Orthorhombic Mg2Cd5HgS8 from first principles

Mg2Cd5HgS8 was derived from MgZn3Te4 (P-4m2; itself made from ZnTe by substitution) by replacing Zn by Cd, then replacing Te by S, then replacing 16.7% of the Cd by Hg in an ordered pattern.

HSE06: hybrid DFT (VASP), gave the structure
r2SCAN: meta-GGA DFT (VASP), relaxed for itself

Computing times, on virtual CPUs of a shared Intel Xeon server
Method | k-points | One run
HSE06 (VASP) | 3×3×3 | 11 min on 16 CPUs
r2SCAN (VASP) | 4×4×4 | 3.7 min on 4 CPUs
LAK (VASP) | 4×4×4 | 9.3 min on 2 CPUs
r2SCAN50 (VASP) | 3×3×3 | 9.9 min on 16 CPUs
One run is the wall time to compute the 16-atom cell from scratch, at fixed geometry with those k-points, plus any analysis of its bands, orbitals and charges, which differs between methods. Semilocal runs correct the energies, forces and stresses of HSE06 (VASP) for a coarse k-mesh, and a single run's time leaves them out.

Spin-orbit coupling is left out of the properties listed below, though the crystal holds Hg. The formation energy's elemental references include the S8 molecule. The HSE06 k-mesh is coarse, which can put its gap about 0.05 eV off.

The crystal is orthorhombic (Fmm2). Its primitive cell in POSCAR format:
Mg2Cd5HgS8
1.0
-4.1332 4.1328 0
-4.1332 -4.1328 0
4.1332 0 11.6322
Mg Hg Cd S
2 1 5 8
Direct
0.2501 0.7501 0.5003
0.7501 0.2501 0.5003
0.1288 0.1288 0.2577
0.6279 0.6279 0.2559
0.3717 0.3717 0.7435
0.8717 0.8717 0.7433
0.9998 0.4998 0.9996
0.4998 0.9998 0.9996
0.445 0.9411 0.3861
0.9411 0.445 0.3861
0.0576 0.0576 0.6149
0.5574 0.5574 0.6149
0.6858 0.1857 0.8715
0.1857 0.6858 0.8715
0.813 0.813 0.1275
0.3144 0.3144 0.1275

At 0 K, the machine-learned potential PET-MAD-S 1.6 finds no imaginary vibration in a supercell of 64 atoms.

Property | HSE06 | r2SCAN
Band gap (eV) | 2.29 | 1.71
Formation energy (eV/atom) | −0.876 | −0.933
Volume per atom (Å³) | 24.84 | 24.77

In HSE06 the gap is direct in this ordered cell; the valence edge is mainly S p; the conduction edge is mainly S s and Cd s. r2SCAN50 typically makes a semiconductor's gap 2.2 eV too wide. The hybrid r2SCAN50 in the program VASP disagrees on the band gap, giving 4.71 eV. vdW-DF2 typically makes a semiconductor's gap 1.0 eV too narrow. VdW-DF2 in the program VASP disagrees on the band gap, giving 0.88 eV.